Relaxed structures: NbN

In NbN, one Nb atom in 18 was replaced by Ti, V or Zr. All runs used one cell of 36 atoms, in which the atoms and the lattice relaxed.

NbN (started in P-6m2), relaxed in SCAN (VASP):
{"group": "P3m1", "cell": {"a": 2.947, "c": 2.874}, "sites": [["N", "1c", "2/3", "1/3", 0.0002], ["Nb", "1b", "1/3", "2/3", 0.4998]]}

Ti substituting for Nb in NbN (P-6m2), 1 in 18, relaxed in PBEsol (VASP):
{"group": "R3m", "cell": {"a": 8.789, "c": 17.073}, "sites": [["N", "9b", 0.1105, 0.2209, 0.1112], ["N", "9b", 0.1105, 0.221, 0.2777], ["N", "9b", 0.1109, 0.5555, 0.4445], ["N", "9b", 0.111, 0.222, 0.4444], ["N", "9b", 0.1111, 0.5555, 0.6112], ["N", "9b", 0.1111, 0.2221, 0.611], ["Nb", "3a", 0, 0, 0.029], ["Nb", "3a", 0, 0, 0.3599], ["Nb", "3a", 0, 0, 0.5275], ["Nb", "3a", 0, 0, 0.6944], ["Nb", "3a", 0, 0, 0.8613], ["Nb", "18c", 0.0001, 0.3323, 0.1944], ["Nb", "18c", 0.0004, 0.3336, 0.0278], ["Ti", "3a", 0, 0, 0.1945]]}

V substituting for Nb in NbN (P-6m2), 1 in 18, relaxed in PBEsol (VASP):
{"group": "R3m", "cell": {"a": 8.771, "c": 17.067}, "sites": [["N", "9b", 0.1095, 0.219, 0.9431], ["N", "9b", 0.1095, 0.2191, 0.7792], ["N", "9b", 0.1107, 0.5554, 0.9441], ["N", "9b", 0.1108, 0.5554, 0.1112], ["N", "9b", 0.111, 0.222, 0.6113], ["N", "9b", 0.111, 0.2221, 0.1111], ["Nb", "3a", 0, 0, 0.0262], ["Nb", "3a", 0, 0, 0.1941], ["Nb", "3a", 0, 0, 0.361], ["Nb", "3a", 0, 0, 0.5281], ["Nb", "3a", 0, 0, 0.6961], ["Nb", "18c", 0, 0.3336, 0.3611], ["Nb", "18c", 0.0002, 0.3314, 0.8611], ["V", "3a", 0, 0, 0.8611]]}

Zr substituting for Nb in NbN (P-6m2), 1 in 18, relaxed in PBEsol (VASP):
{"group": "R3m", "cell": {"a": 8.826, "c": 17.146}, "sites": [["N", "9b", 0.1076, 0.5538, 0.6129], ["N", "9b", 0.1077, 0.5538, 0.4427], ["N", "9b", 0.1109, 0.2218, 0.2779], ["N", "9b", 0.1109, 0.2219, 0.4445], ["N", "9b", 0.111, 0.5555, 0.7778], ["N", "9b", 0.111, 0.5555, 0.2776], ["Nb", "3a", 0, 0, 0.0282], ["Nb", "3a", 0, 0, 0.1945], ["Nb", "3a", 0, 0, 0.3612], ["Nb", "3a", 0, 0, 0.5277], ["Nb", "3a", 0, 0, 0.6939], ["Nb", "18c", 0.0001, 0.3337, 0.6944], ["Nb", "18c", 0.0001, 0.3348, 0.8611], ["Zr", "3a", 0, 0, 0.8611]]}

Zr substituting for Nb in NbN (P-6m2), 1 in 18, relaxed in SCAN (VASP):
{"group": "R3m", "cell": {"a": 8.868, "c": 17.249}, "sites": [["N", "9b", 0.1078, 0.5539, 0.4425], ["N", "9b", 0.1081, 0.5541, 0.6129], ["N", "9b", 0.1109, 0.2218, 0.4445], ["N", "9b", 0.1109, 0.2218, 0.278], ["N", "9b", 0.1109, 0.5555, 0.7779], ["N", "9b", 0.111, 0.5555, 0.2777], ["Nb", "3a", 0, 0, 0.0283], ["Nb", "3a", 0, 0, 0.1945], ["Nb", "3a", 0, 0, 0.3612], ["Nb", "3a", 0, 0, 0.5277], ["Nb", "3a", 0, 0, 0.6937], ["Nb", "18c", 0.0001, 0.3338, 0.6944], ["Nb", "18c", 0.0016, 0.3334, 0.1944], ["Zr", "3a", 0, 0, 0.861]]}
